Crystal record: Ti3N4 (C2/m)

This crystal was derived from Hf3N4 (C2/m) by replacing Hf by Ti.

VASP relaxed the cell in r2SCAN, with PBE PAW potentials (N, Ti_sv), a 520 eV cutoff, Gaussian smearing of 0.02 eV. That geometry also served for the hybrid HSE06 (Quantum ESPRESSO). A copy was also relaxed with PBEsol (Quantum ESPRESSO).

Computing times, on virtual CPUs of a shared Intel Xeon server
Method | k-points | One run
r2SCAN (VASP) | 9×9×5 | not given
PBEsol (Quantum ESPRESSO) | 9×9×5 | 4.9 min on 2 CPUs
TASK (GPAW) | 9×9×5 | not given
GLLB-SC (GPAW) | 9×9×5 | not given
r2SCAN0 (VASP) | 5×5×3 | not given
HSE06 (Quantum ESPRESSO) | 5×5×3 | 13 min on 16 CPUs
One run is the wall time to compute the 7-atom cell from scratch, at fixed geometry with those k-points, plus any analysis of its bands, orbitals and charges, which differs between methods.

The HSE06 k-mesh misses a band edge, which was reached by a step of 0.14 eV along the r2SCAN bands.

The crystal is monoclinic (C2/m). Its primitive cell in JSON:
{"lattice_angstrom": [[4.9301, -1.4886, 0.0586], [4.9301, 1.4886, 0.0586], [-1.334, 0.0, 5.0713]], "species": ["N", "N", "N", "N", "Ti", "Ti", "Ti"], "fractional": [[0.1491, 0.1491, 0.3469], [0.8509, 0.8509, 0.6531], [0.3803, 0.3803, 0.1144], [0.6197, 0.6197, 0.8856], [0.0, 0.0, 0.0], [0.2305, 0.2305, 0.7271], [0.7695, 0.7695, 0.2729]]}

At 0 K, r2SCAN finds no imaginary vibration at the zone centre.

Property | r2SCAN | HSE06 | PBEsol
Band gap (eV) | 0.55 | 1.08 | 0.23
Formation energy (eV/atom) | −1.688 | n/a | −1.583
Volume per atom (Å³) | 10.67 | n/a | 10.44
Bulk modulus (GPa) | n/a | n/a | 225
Harmonic-mean electron mass (m_e) | 0.642 | n/a | n/a

In r2SCAN the gap is indirect; the valence edge is mainly N p; the conduction edge is mainly Ti d. r2SCAN0 typically makes a semiconductor's gap 0.7 eV too wide. The hybrid r2SCAN0 in the program VASP disagrees on the band gap, giving 1.96 eV.